Crystal record: W3HfSe4Te4 (Pmm2)

W3HfSe4Te4 was modelled from W3MoSe4Te4 (Pmm2; itself made from WSe2 by substitution) by replacing Mo by Hf.

The geometry is from r2SCAN+rVV10 (500 eV cutoff) under symmetry constraints. Single-point runs followed with the hybrid HSE06. Values from rVV10 follow a separate relaxation.

Computing times, on virtual CPUs of a shared AMD EPYC server
Method | k-points | One run
r2SCAN+rVV10 | 10×3×6 | 2 min on 2 CPUs
rVV10 | 10×3×6 | 2.5 min on 1 CPU
r2SCAN | 10×3×6 | 2.2 min on 1 CPU
HSE06 | 10×3×6 | 86 s on 12 CPUs
One run is the wall time to compute the 12-atom cell from scratch, at fixed geometry with those k-points, plus any analysis of its bands, orbitals and charges, which differs between methods.

HSE06 tends to make a metal's bands too wide and its moments too large, so a GGA is often nearer to measurement. The density of states is a broadened average over interpolated bands, and can be 20% or more from the value at the Fermi level itself.

Formation energy (eV/atom): r2SCAN+rVV10 gives −0.479, rVV10 gives −0.333
Volume per atom (Å³): r2SCAN+rVV10 gives 24.25, rVV10 gives 25.07
Bulk modulus (GPa): rVV10 gives 42
Density of states within 0.4 eV of E_F (states/eV per atom): r2SCAN+rVV10 gives 0.31, HSE06 gives 0.22, rVV10 gives 0.38
Shear modulus (GPa): rVV10 gives 25
Highest phonon at Γ (cm⁻¹): r2SCAN+rVV10 gives 263, rVV10 gives 245

It has no band gap in r2SCAN+rVV10. It has none in HSE06 either.

At 0 K, r2SCAN+rVV10 finds no imaginary vibration at the zone centre.

{"space_group": "Pmm2 (No. 25)", "abc_angstrom": [3.494, 13.639, 6.105], "angles": [90, 90, 90], "sites": [["Se", "2h", 0.5, 0.1282, 0.1524], ["Se", "2g", 0, 0.3805, 0.3417], ["Hf", "1a", 0, 0, 0.2936], ["Te", "2h", 0.5, 0.3704, 0.8458], ["Te", "2g", 0, 0.1307, 0.6653], ["W", "1d", 0.5, 0.5, 0.1908], ["W", "1c", 0.5, 0, 0.8431], ["W", "1b", 0, 0.5, 0.6619]]}